Relaxed structures: BaSrScTaO6

The Sr and Ba atoms of BaSrScTaO6 were arranged in different patterns on the sites that they share. All patterns used one cell of 20 atoms with 4 of these sites, and the atoms and the lattice relaxed.

BaSrScTaO6 (F-43m), relaxed in PBEsol (Quantum ESPRESSO):
{"group": "F-43m", "cell": {"a": 8.122}, "sites": [["Ba", "4d", 0.25, 0.25, 0.75], ["O", "24f", 0, 0, 0.2562], ["Sc", "4a", 0, 0, 0], ["Sr", "4c", 0.25, 0.25, 0.25], ["Ta", "4b", 0, 0, 0.5]]}
